Relaxed structures: MgZnO2

In MgZnO2, every Zn atom was replaced by Co, Cu or Hg. Each began in the structure of MgZnO2, and the atoms and the lattice relaxed within its symmetry.

MgCoO2 (P3m1), spin-polarized, not the ground state, relaxed in PBEsol (VASP):
{"group": "P3m1", "cell": {"a": 3.234, "c": 5.092}, "sites": [["Co", "1c", "2/3", "1/3", 0.9996], ["Mg", "1a", 0, 0, 0.4921], ["O", "1a", 0, 0, 0.8841], ["O", "1c", "2/3", "1/3", 0.3848]]}

MgCuO2 (P-6m2), unstable to distortion according to a learned potential, relaxed in PBEsol (VASP):
{"group": "P-6m2", "cell": {"a": 3.475, "c": 4.126}, "sites": [["Cu", "1f", "2/3", "1/3", 0.5], ["Mg", "1a", 0, 0, 0], ["O", "1b", 0, 0, 0.5], ["O", "1e", "2/3", "1/3", 0]]}
